Magnetic moments of Sr3TiFeO6 (R-3c)

The starting structure is that of Sr3NiRhO6 (R-3c), with Ni replaced by Fe, and Rh replaced by Ti.

Method
VASP relaxed the atoms and the lattice in PBE+U, with PBE PAW potentials (O, Ti_pv, Fe_pv, Sr_sv), a 520 eV cutoff, Gaussian smearing of 0.05 eV, U = 5.3 eV on Fe d and 4×4×4 k-points along the computed cell's own vectors. r2SCAN was run once at that geometry, with no U, from the same starting spins. The spins are collinear and spin–orbit coupling is left out, so no moment has an orbital part. An atom's moment is the part within a sphere round it, so the atoms' moments needn't add up to the cell's. In a test, such moments on V to Ni lay typically 0.2 to 0.4 μB from measured ordered moments. In a test, a search of spin orders like the one below ended with antiparallel spins for three in four known antiferromagnets, and with parallel ones for seven in eight ferromagnets.

Computing times, on virtual CPUs of a shared server
Method | k-points | Work | Runs | Total CPU time
PBE+U (VASP) | 4×4×4 | 1 cell of 22 atoms, relaxed | 5 | 81 min
r2SCAN (VASP) | 4×4×4 | 1 cell of 22 atoms, fixed geometry | 1 | 50 min
A total includes any relaxation, mostly from another method's geometry, and further runs for band edges, spin states, other properties or references, whose cells and meshes can differ.

The PBE+U formation energy is against the pure elements, each relaxed by the same method but with no U on Fe. It includes the fitted corrections of Wang et al. (2021) that the Materials Project uses: −0.687 eV for each O and −2.256 eV for each Fe. In a test on known compounds, such values lay typically 0.05 eV per atom from measured enthalpies, and over 0.18 in one case of ten. It doesn't show whether the crystal is stable against other compounds.

Results
Property | Method and value
Net spin moment of the 22-atom cell | PBE+U gives 0.00 μB, r2SCAN gives 0.00 μB
Formation energy | PBE+U gives −3.010 eV/atom
Volume | PBE+U gives 13.93 Å³ per atom

In PBE+U the state given has antiparallel spins that cancel, and a gap at the computed k-points. Its spins started with sizes of 5 μB on Fe. The crystal was first relaxed from a start with parallel spins, and one other pattern of signs was then tried at that geometry. That lay 3 meV per atom of Fe below the first state, so it was relaxed in its turn and is the one given. The first had parallel spins, with a net moment of 8.00 μB for this cell. So small a difference leaves the true order open. The relaxation kept the symmetry of the atoms and their starting spins. Any distortions of under 0.02 Å were then averaged out.

Structure
The crystal is trigonal (R-3c). Its 22-atom cell in extended XYZ format, in Å:
22
Lattice="4.9209 2.8411 3.6536 -4.9209 2.8411 3.6536 0 -5.6822 3.6536" pbc="T T T"
O 1.59 0.192 6.678
O -0.962 1.281 6.678
O -0.629 -1.473 6.678
O -3.331 -3.033 6.109
O 4.292 -1.368 6.109
O -0.962 4.401 6.109
O -1.59 -0.192 4.283
O 0.962 -1.281 4.283
O 0.629 1.473 4.283
O 3.331 3.033 4.851
O -4.292 1.368 4.851
O 0.962 -4.401 4.851
Ti 0 0 5.48
Ti 0 0 0
Fe 0 0 8.221
Fe 0 0 2.74
Sr -1.379 -2.841 4.567
Sr 3.15 0.227 4.567
Sr -1.771 2.615 4.567
Sr 1.379 2.841 6.394
Sr -3.15 -0.227 6.394
Sr 1.771 -2.615 6.394

Spin moments in μB, in the same order of atoms:
PBE+U: 0.03 0.03 0.03 0.03 0.03 0.03 −0.03 −0.03 −0.03 −0.03 −0.03 −0.03 0.00 0.00 3.74 −3.74 0.00 0.00 0.00 0.00 0.00 0.00
r2SCAN: 0.06 0.06 0.06 0.06 0.06 0.06 −0.06 −0.06 −0.06 −0.06 −0.06 −0.06 0.00 0.00 3.63 −3.63 0.00 0.00 0.00 0.00 0.00 0.00